Triclinic SnPbGe2Si8 from first principles

This crystal was derived from SnGeSi4 (Cm; itself made from Si by substitution) by replacing 50% of the Sn by Pb in an ordered pattern.

Structure relaxed by HSE06 in our DFT code. Relaxed separately: r2SCAN (our DFT code) and the machine-learned potential PET-OMat-S.

Computing times, on virtual CPUs of a shared AMD EPYC server
Method | k-points | One run
HSE06 (our DFT code) | 4×4×4 | 2 min on 2 CPUs
r2SCAN (our DFT code) | 4×4×4 | 1.8 min on 1 CPU
LAK (VASP) | 4×4×4 | not given
TASK (VASP) | 4×4×4 | not given
PET-OMat-S | n/a | under 1 s on 1 CPU
One run is the wall time to compute the 12-atom cell from scratch, at fixed geometry with those k-points, plus any analysis of its bands, orbitals and charges, which differs between methods.

Spin-orbit coupling is left out of the properties listed below, though the crystal holds Pb.

Method | Band gap (eV) | Formation energy (eV/atom) | Volume per atom (Å³) | Bulk modulus (GPa)
HSE06 | 0.70 | 0.121 | 22.86 | n/a
r2SCAN | 0.37 | 0.114 | 22.92 | n/a
PET-OMat-S | n/a | 0.124 | 23.41 | 67

In HSE06 the gap is indirect. PBEsol in our DFT code disagrees on the band gap, giving 0.11 eV. The hybrid M08-HX in the program VASP has no result, as it failed a test of convergence. The tight-binding model GFN1-xTB has no result, as it failed a test of convergence.

At 0 K, HSE06 finds no imaginary vibration at the zone centre. In HSE06 it is unstable against its elements.

data_SnPbGe2Si8
_symmetry_space_group_name_H-M 'P1'
_symmetry_Int_Tables_number 1
_cell_length_a 6.937
_cell_length_b 6.949
_cell_length_c 6.966
_cell_angle_alpha 99.84
_cell_angle_beta 99.66
_cell_angle_gamma 119.79
loop_
_atom_site_label
_atom_site_fract_x
_atom_site_fract_y
_atom_site_fract_z
Si1 0.6232 0.6233 0.8768
Si2 0.1223 0.1242 0.3768
Si3 0.7473 0.7684 0.2416
Si4 0.2465 0.2745 0.7401
Si5 0.4643 0.7921 0.3716
Si6 0.9638 0.2932 0.8718
Si7 0.4012 0.0683 0.2725
Si8 0.8942 0.5612 0.7649
Ge1 0.6087 0.9124 0.7401
Ge2 0.1022 0.4135 0.2415
Pb1 0.2885 0.9599 0.8758
Sn1 0.7877 0.4591 0.3765